Relaxed structures: TiTa2W8

Films of TiTa2W8 were cut with (001) or (100) faces. Each has the bulk's composition, and bare surfaces. Indices refer to the conventional cell of the ordered crystal (C2/m). The in-plane lattice was held at the bulk's, and all atoms relaxed.

TiTa2W8 (C2/m), relaxed in r2SCAN+SOC:
{"group": "C2/m", "cell": {"a": 16.275, "b": 3.176, "c": 7.154, "beta": 105.49}, "sites": [["Ta", "4i", 0.2272, 0.5, 0.6415], ["Ti", "2a", 0, 0, 0], ["W", "4i", 0.0459, 0.5, 0.724], ["W", "4i", 0.0889, 0, 0.4509], ["W", "4i", 0.1355, 0.5, 0.1806], ["W", "4i", 0.1797, 0, 0.9128]]}

The (001) surface of TiTa2W8 (C2/m), 13.7 Å film, relaxed in r2SCAN:
22
Lattice="3.1749 0 0 -1.5874 8.1347 0 0 0 26.0296" pbc="T T F"
W 1.587 5.745 6.685
Ta 1.587 2.565 7.187
W 0 7.486 7.668
W 0 4.409 8.33
W 0 1.231 8.93
Ti 1.587 6.254 9.594
W 1.587 3.162 10.19
W 0 8.128 10.805
W 0 4.981 11.484
Ta 0 1.862 12.043
W 1.587 6.837 12.677
W 1.587 3.755 13.353
Ta 1.587 0.596 13.986
W 0 5.611 14.545
W 0 2.464 15.225
W 1.587 7.43 15.84
Ti 1.587 4.338 16.436
W 1.587 1.227 17.099
W 0 6.183 17.699
W 0 3.106 18.362
Ta 1.587 8.027 18.842
W 1.587 4.847 19.344

The (001) surface of TiTa2W8 (C2/m), 13.7 Å film, relaxed in PBEsol:
22
Lattice="3.1614 0 0 -1.5807 8.0864 0 0 0 26.0296" pbc="T T F"
W 1.581 5.689 6.728
Ta 1.581 2.533 7.208
W 0 7.438 7.706
W 0 4.376 8.369
W 0 1.215 8.952
Ti 1.581 6.211 9.614
W 1.581 3.134 10.208
W 0 8.073 10.817
W 0 4.953 11.492
Ta 0 1.848 12.053
W 1.581 6.798 12.683
W 1.581 3.731 13.346
Ta 1.581 0.595 13.977
W 0 5.576 14.538
W 0 2.457 15.212
W 1.581 7.395 15.822
Ti 1.581 4.319 16.415
W 1.581 1.228 17.077
W 0 6.153 17.661
W 0 3.092 18.324
Ta 1.581 7.996 18.821
W 1.581 4.84 19.301

The (001) surface of TiTa2W8 (C2/m), 13.7 Å film, relaxed in r2SCAN+SOC:
22
Lattice="3.1758 0 0 -1.5879 8.1375 0 0 0 26.0296" pbc="T T F"
W 1.588 5.731 6.688
Ta 1.588 2.57 7.175
W 0 7.499 7.67
W 0 4.414 8.333
W 0 1.237 8.928
Ti 1.588 6.261 9.592
W 1.588 3.161 10.186
W 0 8.131 10.804
W 0 4.984 11.483
Ta 0 1.864 12.043
W 1.588 6.841 12.679
W 1.588 3.755 13.351
Ta 1.588 0.594 13.987
W 0 5.612 14.547
W 0 2.465 15.226
W 1.588 7.435 15.844
Ti 1.588 4.335 16.438
W 1.588 1.221 17.101
W 0 6.182 17.696
W 0 3.097 18.359
Ta 1.588 8.026 18.854
W 1.588 4.864 19.342

The (100) surface of TiTa2W8 (C2/m), 15.6 Å film, relaxed in r2SCAN:
22
Lattice="3.1749 0 0 0 7.1548 0 0 0 27.886" pbc="T T F"
Ta 0 5.736 6.621
W 1.587 0.702 7.277
W 0 2.804 7.842
W 1.587 4.979 8.624
W 0 7.141 9.308
Ti 1.587 2.159 10.019
W 0 4.317 10.736
W 1.587 6.461 11.427
W 0 1.449 12.141
W 1.587 3.55 12.839
Ta 0 5.7 13.584
Ta 1.587 0.77 14.302
W 0 2.92 15.047
W 1.587 5.02 15.745
W 0 0.008 16.459
W 1.587 2.153 17.15
Ti 0 4.31 17.867
W 1.587 6.484 18.577
W 0 1.49 19.262
W 1.587 3.666 20.044
W 0 5.767 20.609
Ta 1.587 0.733 21.265

The (100) surface of TiTa2W8 (C2/m), 15.6 Å film, relaxed in PBEsol:
22
Lattice="3.1614 0 0 0 7.1045 0 0 0 27.886" pbc="T T F"
Ta 0 5.722 6.656
W 1.581 0.71 7.308
W 0 2.788 7.888
W 1.581 4.952 8.649
W 0 7.1 9.339
Ti 1.581 2.148 10.041
W 0 4.283 10.749
W 1.581 6.416 11.442
W 0 1.442 12.148
W 1.581 3.531 12.848
Ta 0 5.664 13.586
Ta 1.581 0.76 14.3
W 0 2.893 15.038
W 1.581 4.982 15.738
W 0 0.008 16.444
W 1.581 2.141 17.137
Ti 0 4.276 17.845
W 1.581 6.429 18.547
W 0 1.472 19.237
W 1.581 3.636 19.998
W 0 5.714 20.578
Ta 1.581 0.702 21.23

The (100) surface of TiTa2W8 (C2/m), 15.6 Å film, relaxed in r2SCAN+SOC:
22
Lattice="3.1758 0 0 0 7.1539 0 0 0 27.886" pbc="T T F"
Ta 0 5.726 6.616
W 1.588 0.703 7.274
W 0 2.814 7.842
W 1.588 4.982 8.624
W 0 7.141 9.305
Ti 1.588 2.159 10.015
W 0 4.316 10.738
W 1.588 6.46 11.426
W 0 1.448 12.139
W 1.588 3.55 12.841
Ta 0 5.699 13.584
Ta 1.588 0.769 14.302
W 0 2.919 15.045
W 1.588 5.02 15.747
W 0 0.009 16.46
W 1.588 2.153 17.148
Ti 0 4.31 17.87
W 1.588 6.482 18.581
W 0 1.487 19.261
W 1.588 3.655 20.044
W 0 5.765 20.612
Ta 1.588 0.742 21.27
